Relaxed structures: LaPd4In2

In LaPd4In2, a fraction x of the In atoms was replaced by Al. Every composition used one cell of 7 atoms with 2 of these sites, and the atoms and the lattice relaxed.

LaPd4In2 (I4/mmm), relaxed in PBEsol (VASP):
{"group": "I4/mmm", "cell": {"a": 6.795, "c": 5.686}, "sites": [["In", "4d", 0, 0.5, 0.25], ["La", "2a", 0, 0, 0], ["Pd", "8h", 0.2011, 0.2011, 0.5]]}

LaPd4In2 (I4/mmm), relaxed in vdW-DF2 (VASP):
{"group": "I4/mmm", "cell": {"a": 7.13, "c": 6.006}, "sites": [["In", "4d", 0, 0.5, 0.25], ["La", "2a", 0, 0, 0], ["Pd", "8h", 0.2018, 0.2018, 0.5]]}

LaPd4AlIn (I-4m2), relaxed in PBEsol (VASP):
{"group": "I-4m2", "cell": {"a": 6.727, "c": 5.522}, "sites": [["Al", "2c", 0, 0.5, 0.25], ["In", "2d", 0, 0.5, 0.75], ["La", "2a", 0, 0, 0], ["Pd", "8g", 0.2021, 0.2021, 0.5]]}

LaPd4AlIn (I-4m2), relaxed in vdW-DF2 (VASP):
{"group": "I-4m2", "cell": {"a": 7.048, "c": 5.769}, "sites": [["Al", "2c", 0, 0.5, 0.25], ["In", "2d", 0, 0.5, 0.75], ["La", "2a", 0, 0, 0], ["Pd", "8g", 0.2026, 0.2026, 0.5]]}

LaPd4Al2 (I4/mmm), relaxed in PBEsol (VASP):
{"group": "I4/mmm", "cell": {"a": 6.631, "c": 5.393}, "sites": [["Al", "4d", 0, 0.5, 0.25], ["La", "2a", 0, 0, 0], ["Pd", "8h", 0.2035, 0.2035, 0.5]]}

LaPd4Al2 (I4/mmm), relaxed in vdW-DF2 (VASP):
{"group": "I4/mmm", "cell": {"a": 6.927, "c": 5.592}, "sites": [["Al", "4d", 0, 0.5, 0.25], ["La", "2a", 0, 0, 0], ["Pd", "8h", 0.2039, 0.2039, 0.5]]}
